Crystal record: TaNbW2O8 (Cmm2)

The starting structure is that of NbO2 (P4_2/mnm), with 1/2 of the Nb replaced by W and 1/4 of the Nb replaced by Ta in one ordered arrangement.

Structure relaxed by PBEsol in the program VASP. Relaxed separately: the machine-learned potential PET-OMAD-S.

Computing times, on virtual CPUs of a shared server
Method | k-points | One run
PBEsol (VASP) | 6×6×5 | 4.4 min on 1 CPU
r2SCAN (VASP) | 6×6×5 | 4 min on 2 CPUs
PET-OMAD-S | n/a | under 1 s on 1 CPU
One run is the wall time to compute the 12-atom cell from scratch, at fixed geometry with those k-points, plus any analysis of its bands, orbitals and charges, which differs between methods.

The density of states is a broadened average over interpolated bands, and can be 20% or more from the value at the Fermi level itself.

The crystal is orthorhombic (Cmm2). Its primitive cell in POSCAR format:
TaNbW2O8
1.0
3.4858 -3.4947 0
3.4858 3.4947 0
0 0 5.6182
O Nb Ta W
8 1 1 2
Direct
0.2802 0.7198 0.0058
0.778 0.778 0.2405
0.7198 0.2802 0.0058
0.222 0.222 0.2405
0.2929 0.7071 0.4973
0.7916 0.7916 0.7556
0.7071 0.2929 0.4973
0.2084 0.2084 0.7556
0 0 0.4826
0.5 0.5 0.7631
0.5 0.5 0.2393
0 0 0.0166

Property | PBEsol | PET-OMAD-S
Formation energy (eV/atom) | −2.326 | n/a
Volume per atom (Å³) | 11.41 | 11.42
Bulk modulus (GPa) | 275 | 261
Density of states within 0.4 eV of E_F (states/eV per atom) | 0.38 | n/a
Shear modulus (GPa) | 120 | 114
Debye temperature from elasticity (K) | 531 | 518
Highest phonon at Γ (cm⁻¹) | 769 | 799

It has no band gap in PBEsol.

At 0 K, PBEsol finds no imaginary vibration at the zone centre.